Relaxed structures: Nb3Al

In Nb3Al, one Nb atom in 24 was replaced by Hf or W. All runs used one cell of 32 atoms, in which the atoms and the lattice relaxed.

Hf substituting for Nb in Nb3Al (Pm-3n), 1 in 24, relaxed in r2SCAN (VASP):
{"group": "I-4m2", "cell": {"a": 10.353, "c": 10.449}, "sites": [["Al", "8i", 0, 0.248, 0.3721], ["Al", "8i", 0, 0.2494, 0.878], ["Hf", "2d", 0, 0.5, 0.75], ["Nb", "2a", 0, 0, 0], ["Nb", "2b", 0, 0, 0.5], ["Nb", "2c", 0, 0.5, 0.25], ["Nb", "4e", 0, 0, 0.2454], ["Nb", "4f", 0, 0.5, 0.0119], ["Nb", "16j", 0.1208, 0.2485, 0.6216], ["Nb", "16j", 0.1269, 0.2488, 0.126]]}

W substituting for Nb in Nb3Al (Pm-3n), 1 in 24, relaxed in r2SCAN (VASP):
{"group": "I-4m2", "cell": {"a": 10.297, "c": 10.422}, "sites": [["Al", "8i", 0, 0.2499, 0.3751], ["Al", "8i", 0, 0.2529, 0.8751], ["Nb", "2a", 0, 0, 0], ["Nb", "2b", 0, 0, 0.5], ["Nb", "2c", 0, 0.5, 0.25], ["Nb", "4e", 0, 0, 0.2484], ["Nb", "4f", 0, 0.5, 0.5002], ["Nb", "16j", 0.1216, 0.2518, 0.6268], ["Nb", "16j", 0.1237, 0.2501, 0.1249], ["W", "2d", 0, 0.5, 0.75]]}
